Zn4SnTe5 (R-3m)

This crystal was derived from Pb4SnTe5 (R-3m) by replacing Pb by Zn.

How was it computed?
r2SCAN: meta-GGA DFT (our DFT code), gave the structure
PBEsol: plane-wave DFT (our DFT code), relaxed for itself
PET-MAD-S 1.6: machine-learned potential, relaxed for itself
LDA: plane-wave DFT (VASP), at the r2SCAN geometry

Computing times, on virtual CPUs of a shared AMD EPYC server
Method | k-points | One run
r2SCAN (our DFT code) | 10×10×10 | 2 min on 2 CPUs
r2SCAN (VASP) | 10×10×10 | not given
PBEsol (our DFT code) | 10×10×10 | 1.9 min on 1 CPU
LDA (VASP) | 10×10×10 | not given
HSE06 (our DFT code) | 5×5×5 | 44 s on 6 CPUs
HISS+SOC (our DFT code) | 5×5×5 | 3.9 min on 16 CPUs
PET-MAD-S 1.6 | n/a | under 1 s on 1 CPU
One run is the wall time to compute the 10-atom cell from scratch, at fixed geometry with those k-points, plus any analysis of its bands, orbitals and charges, which differs between methods.

A machine-learned potential finds that this structure, once disturbed, distorts and gains at least 99 meV per atom. The density of states is a broadened average over interpolated bands, and can be 20% or more from the value at the Fermi level itself.

Where are the atoms?
The crystal is trigonal (R-3m). Its primitive cell in fractional coordinates:
a, b, c = 4.128, 4.128, 17.122 Å; α, β, γ = 96.92°, 96.92°, 60°
Sn 0 0 0
Te 0.5 0.5 0.5
Te 0.1015 0.1015 0.3045
Te 0.8985 0.8985 0.6955
Te 0.2951 0.2951 0.8854
Te 0.7049 0.7049 0.1146
Zn 0.1978 0.1978 0.5935
Zn 0.8022 0.8022 0.4065
Zn 0.4054 0.4054 0.2161
Zn 0.5946 0.5946 0.7839

What does the calculation predict?
Method | Formation energy (eV/atom) | Volume per atom (Å³) | Density of states at E_F (states/eV per atom) | Highest phonon at Γ (cm⁻¹)
r2SCAN | −0.243 | 25.02 | 0.15 | n/a
PBEsol | −0.192 | 24.11 | 0.26 | 158
PET-MAD-S 1.6 | −0.259 | 25.09 | n/a | 160
LDA | n/a | n/a | 0.29 | n/a

It has no band gap in r2SCAN.

What is known of its stability?
At 0 K, PBEsol finds no imaginary vibration at the zone centre, though PET-MAD-S 1.6 finds a vibration that is very soft or unstable.